Relaxed structures: RbKLi2S2

In RbKLi2S2, every S atom was replaced by Se or Te. Each began in the structure of RbKLi2S2, and the atoms and the lattice relaxed within its symmetry.

RbKLi2S2 (P4mm), relaxed in PBEsol (Quantum ESPRESSO):
{"group": "P4mm", "cell": {"a": 4.311, "c": 7.085}, "sites": [["K", "1b", 0.5, 0.5, 0.3217], ["Li", "2c", 0, 0.5, 0.6517], ["Rb", "1a", 0, 0, 0.9983], ["S", "1a", 0, 0, 0.4677], ["S", "1b", 0.5, 0.5, 0.8309]]}

RbKLi2S2 (P4mm), relaxed in WC (GPAW):
{"group": "P4mm", "cell": {"a": 4.331, "c": 7.12}, "sites": [["K", "1b", 0.5, 0.5, 0.3217], ["Li", "2c", 0, 0.5, 0.6517], ["Rb", "1a", 0, 0, 0.9983], ["S", "1a", 0, 0, 0.4664], ["S", "1b", 0.5, 0.5, 0.8322]]}

RbKLi2S2 (P4mm), relaxed in GAM (VASP):
{"group": "P4mm", "cell": {"a": 4.407, "c": 7.269}, "sites": [["K", "1b", 0.5, 0.5, 0.3231], ["Li", "2c", 0, 0.5, 0.6518], ["Rb", "1a", 0, 0, 0.9991], ["S", "1a", 0, 0, 0.4666], ["S", "1b", 0.5, 0.5, 0.8297]]}

RbKLi2Se2 (P4mm), relaxed in WC (GPAW):
{"group": "P4mm", "cell": {"a": 4.522, "c": 7.371}, "sites": [["K", "1b", 0.5, 0.5, 0.3214], ["Li", "2c", 0, 0.5, 0.6521], ["Rb", "1a", 0, 0, 0.9962], ["Se", "1a", 0, 0, 0.4627], ["Se", "1b", 0.5, 0.5, 0.8376]]}

RbKLi2Se2 (P4mm), relaxed in GAM (VASP):
{"group": "P4mm", "cell": {"a": 4.655, "c": 7.567}, "sites": [["K", "1b", 0.5, 0.5, 0.3213], ["Li", "2c", 0, 0.5, 0.6522], ["Rb", "1a", 0, 0, 0.9971], ["Se", "1a", 0, 0, 0.4621], ["Se", "1b", 0.5, 0.5, 0.8373]]}

RbKLi2Te2 (P4mm), relaxed in WC (GPAW):
{"group": "P4mm", "cell": {"a": 4.846, "c": 7.811}, "sites": [["K", "1b", 0.5, 0.5, 0.3229], ["Li", "2c", 0, 0.5, 0.6521], ["Rb", "1a", 0, 0, 0.9923], ["Te", "1a", 0, 0, 0.4574], ["Te", "1b", 0.5, 0.5, 0.8451]]}

RbKLi2Te2 (P4mm), relaxed in GAM (VASP):
{"group": "P4mm", "cell": {"a": 5.011, "c": 8.013}, "sites": [["K", "1b", 0.5, 0.5, 0.323], ["Li", "2c", 0, 0.5, 0.6526], ["Rb", "1a", 0, 0, 0.9915], ["Te", "1a", 0, 0, 0.4559], ["Te", "1b", 0.5, 0.5, 0.8464]]}

RbKLi2Se2 (P4mm), held on the lattice of RbKLi2S2, relaxed in r2SCAN (VASP):
{"group": "P4mm", "cell": {"a": 4.357, "c": 7.145}, "sites": [["K", "1b", 0.5, 0.5, 0.312], ["Li", "2c", 0, 0.5, 0.6521], ["Rb", "1a", 0, 0, 0.0034], ["Se", "1a", 0, 0, 0.4634], ["Se", "1b", 0.5, 0.5, 0.8389]]}

RbKLi2Se2 (P4mm), held on the lattice of RbKLi2S2, relaxed in PBEsol (Quantum ESPRESSO):
{"group": "P4mm", "cell": {"a": 4.311, "c": 7.084}, "sites": [["K", "1b", 0.5, 0.5, 0.3126], ["Li", "2c", 0, 0.5, 0.652], ["Rb", "1a", 0, 0, 0.0026], ["Se", "1a", 0, 0, 0.4617], ["Se", "1b", 0.5, 0.5, 0.8409]]}

RbKLi2Se2 (P4mm), held on the lattice of RbKLi2S2, relaxed in WC (GPAW):
{"group": "P4mm", "cell": {"a": 4.331, "c": 7.12}, "sites": [["K", "1b", 0.5, 0.5, 0.3124], ["Li", "2c", 0, 0.5, 0.652], ["Rb", "1a", 0, 0, 0.0027], ["Se", "1a", 0, 0, 0.4605], ["Se", "1b", 0.5, 0.5, 0.8425]]}

RbKLi2Se2 (P4mm), held on the lattice of RbKLi2S2, relaxed in GAM (VASP):
{"group": "P4mm", "cell": {"a": 4.407, "c": 7.27}, "sites": [["K", "1b", 0.5, 0.5, 0.3127], ["Li", "2c", 0, 0.5, 0.652], ["Rb", "1a", 0, 0, 0.0032], ["Se", "1a", 0, 0, 0.4602], ["Se", "1b", 0.5, 0.5, 0.8419]]}
